Cubic LuEu4Hg24 from first principles

The starting structure is that of Mg24Lu5 (I-43m), with the Lu on one of its sites replaced by Eu, and Mg replaced by Hg.

VASP relaxed the atoms and the lattice in PBE+U, with PBE PAW potentials (Eu, Lu_3, Hg), a 520 eV cutoff, Gaussian smearing of 0.1 eV, U = 6 eV on Eu f and 3×3×3 k-points along the computed cell's own vectors. The spins are collinear and spin–orbit coupling is left out, so no moment has an orbital part. An atom's moment is the part within a sphere round it, so the atoms' moments needn't add up to the cell's. In a test, a search of spin orders like the one below ended with antiparallel spins for three in four known antiferromagnets, and with parallel ones for seven in eight ferromagnets.

Computing times, on virtual CPUs of a shared server
Method | k-points | Work | Runs | Total CPU time
PBE+U (VASP) | 3×3×3 | 1 cell of 29 atoms, relaxed | 5 | 24 h
A total includes any relaxation, mostly from another method's geometry, and further runs for band edges, spin states, other properties or references, whose cells and meshes can differ.

A machine-learned potential finds that the relaxed structure, once disturbed, distorts and gains about 22 meV per atom or more. The PBE+U formation energy is against the pure elements, each relaxed by the same method, and has no fitted corrections. In a test on known compounds, such values lay typically 0.05 eV per atom from measured enthalpies, and over 0.18 in one case of ten. It doesn't show whether the crystal is stable against other compounds.

The crystal is cubic, I-43m (No. 217), with a = 11.607 Å. These and the sites are of the conventional cell, and the computed one has 29 atoms.

Element | Site | Position | Spin moment in PBE+U (μB)
Eu | 8c | 0.1993, 0.1993, 0.1993 | 6.76
Lu | 2a | 0, 0, 0 | 0.12
Hg | 24g | 0.1390, 0.1390, 0.4776 | 0.00
Hg | 24g | 0.0870, 0.0870, 0.7270 | 0.00

Net spin moment of the 29-atom cell: PBE+U gives 29.12 μB
Formation energy: PBE+U gives −0.216 eV/atom
Volume: PBE+U gives 26.96 Å³ per atom

In PBE+U the state given has parallel spins, and no gap or one of under 0.1 eV. Its spins started with sizes of 7 μB on Eu. The crystal was first relaxed from a start with parallel spins, and two other patterns of signs were then tried at that geometry. The first state is the one given. The nearest other had antiparallel spins that don't cancel, with a net moment of 14.61 μB for this cell, and lay 3 meV per atom of Eu above it. So small a difference leaves the true order open. The relaxation kept the symmetry of the atoms and their starting spins. Any distortions of under 0.02 Å were then averaged out.